Relaxed structures: LuTaO4

Biaxial strain was applied to LuTaO4 in the (100) plane. Positive strain is tensile. The atoms and the rest of the lattice relaxed, so that the only stress is the imposed one.

LuTaO4 (P2/c), -2.4% biaxial strain in the (100) plane, relaxed in r2SCAN:
{"group": "P2/c", "cell": {"a": 5.124, "b": 5.296, "c": 5.107, "beta": 95.62}, "sites": [["Lu", "2e", 0, 0.2376, 0.75], ["O", "4g", 0.2501, 0.0727, 0.0887], ["O", "4g", 0.2657, 0.4395, 0.491], ["Ta", "2f", 0.5, 0.294, 0.25]]}

LuTaO4 (P2/c), -2.4% biaxial strain in the (100) plane, relaxed in PBEsol:
{"group": "P2/c", "cell": {"a": 5.117, "b": 5.25, "c": 5.095, "beta": 95.72}, "sites": [["Lu", "2e", 0, 0.2387, 0.75], ["O", "4g", 0.25, 0.0686, 0.0875], ["O", "4g", 0.2644, 0.4424, 0.4881], ["Ta", "2f", 0.5, 0.2927, 0.25]]}

LuTaO4 (P2/c), -1.2% biaxial strain in the (100) plane, relaxed in r2SCAN:
{"group": "P2/c", "cell": {"a": 5.09, "b": 5.361, "c": 5.17, "beta": 95.91}, "sites": [["Lu", "2e", 0, 0.2347, 0.75], ["O", "4g", 0.2489, 0.0777, 0.0922], ["O", "4g", 0.266, 0.4366, 0.4944], ["Ta", "2f", 0.5, 0.2986, 0.25]]}

LuTaO4 (P2/c), -1.2% biaxial strain in the (100) plane, relaxed in PBEsol:
{"group": "P2/c", "cell": {"a": 5.082, "b": 5.314, "c": 5.158, "beta": 96.1}, "sites": [["Lu", "2e", 0, 0.2361, 0.75], ["O", "4g", 0.2486, 0.0735, 0.0916], ["O", "4g", 0.2643, 0.4399, 0.491], ["Ta", "2f", 0.5, 0.2976, 0.25]]}

LuTaO4 (P2/c), +1.2% biaxial strain in the (100) plane, relaxed in r2SCAN:
{"group": "P2/c", "cell": {"a": 5.018, "b": 5.492, "c": 5.296, "beta": 96.01}, "sites": [["Lu", "2e", 0, 0.2251, 0.75], ["O", "4g", 0.246, 0.0897, 0.0979], ["O", "4g", 0.2692, 0.427, 0.5065], ["Ta", "2f", 0.5, 0.3084, 0.25]]}

LuTaO4 (P2/c), +1.2% biaxial strain in the (100) plane, relaxed in PBEsol:
{"group": "P2/c", "cell": {"a": 5.009, "b": 5.443, "c": 5.283, "beta": 96.38}, "sites": [["Lu", "2e", 0, 0.2287, 0.75], ["O", "4g", 0.2459, 0.0844, 0.0973], ["O", "4g", 0.266, 0.4321, 0.5], ["Ta", "2f", 0.5, 0.3068, 0.25]]}

LuTaO4 (P2/c), +2.4% biaxial strain in the (100) plane, relaxed in r2SCAN:
{"group": "P2/c", "cell": {"a": 4.983, "b": 5.557, "c": 5.359, "beta": 95.49}, "sites": [["Lu", "2e", 0, 0.2131, 0.75], ["O", "4g", 0.2435, 0.0994, 0.1015], ["O", "4g", 0.2754, 0.4162, 0.5213], ["Ta", "2f", 0.5, 0.3159, 0.25]]}

LuTaO4 (P2/c), +2.4% biaxial strain in the (100) plane, relaxed in PBEsol:
{"group": "P2/c", "cell": {"a": 4.974, "b": 5.508, "c": 5.346, "beta": 96.15}, "sites": [["Lu", "2e", 0, 0.2202, 0.75], ["O", "4g", 0.2438, 0.0927, 0.1001], ["O", "4g", 0.2703, 0.4232, 0.5117], ["Ta", "2f", 0.5, 0.313, 0.25]]}

LuTaO4 (P2/c), +2.4% biaxial strain in the (100) plane, other dimensions held, relaxed in r2SCAN:
{"group": "P2/c", "cell": {"a": 5.056, "b": 5.557, "c": 5.359, "beta": 96.21}, "sites": [["Lu", "2e", 0, 0.2143, 0.75], ["O", "4g", 0.2429, 0.1, 0.1031], ["O", "4g", 0.2776, 0.4157, 0.5211], ["Ta", "2f", 0.5, 0.3166, 0.25]]}

LuTaO4 (P2/c), +2.4% biaxial strain in the (100) plane, other dimensions held, relaxed in PBEsol:
{"group": "P2/c", "cell": {"a": 5.048, "b": 5.508, "c": 5.346, "beta": 96.48}, "sites": [["Lu", "2e", 0, 0.2193, 0.75], ["O", "4g", 0.243, 0.0947, 0.1021], ["O", "4g", 0.2736, 0.4212, 0.5142], ["Ta", "2f", 0.5, 0.3142, 0.25]]}
